Monoclinic Pt6STe5 from first principles

The starting structure is that of PtTe (R-3m), with 1/6 of the Te replaced by S in one ordered arrangement.

Method
PBEsol: plane-wave DFT (VASP), gave the structure
PET-MAD-S 1.6: machine-learned potential, relaxed for itself

Computing times, on virtual CPUs of a shared server
Method | k-points | One run
PBEsol (VASP) | 6×6×5 | 4.2 min on 2 CPUs
PET-MAD-S 1.6 | n/a | under 1 s on 1 CPU
One run is the wall time to compute the 12-atom cell from scratch, at fixed geometry with those k-points, plus any analysis of its bands, orbitals and charges, which differs between methods.

The density of states is a broadened average over interpolated bands, and can be 20% or more from the value at the Fermi level itself. The formation energy's elemental references include the S8 molecule.

Structure
The crystal is monoclinic (Cm). Its primitive cell in extended XYZ format, in Å:
12
Lattice="3.3741 -5.8369 -0.0131 3.3741 5.8369 -0.0131 -2.2749 0 6.6064" pbc="T T T"
S 4.466 0 4.784
Te 0.015 0 1.902
Te 1.088 -1.938 4.633
Te 3.382 -1.945 2.021
Te 1.088 1.938 4.633
Te 3.382 1.945 2.021
Pt 2.357 0 5.804
Pt 2.331 0 0.689
Pt 2.152 4.002 5.8
Pt 2.213 3.82 0.696
Pt 2.152 -4.002 5.8
Pt 2.213 -3.82 0.696

Stability
At 0 K, PET-MAD-S 1.6 finds no imaginary vibration in a supercell of 48 atoms.

Properties
Property | Method and value
Formation energy (eV/atom) | PBEsol gives −0.329, PET-MAD-S 1.6 gives −0.375
Volume per atom (Å³) | PBEsol gives 21.66, PET-MAD-S 1.6 gives 22.78
Bulk modulus (GPa) | PET-MAD-S 1.6 gives 54
Density of states within 0.4 eV of E_F (states/eV per atom) | PBEsol gives 0.47

It has no band gap in PBEsol, and the states at the Fermi level are mainly Pt d and Te p.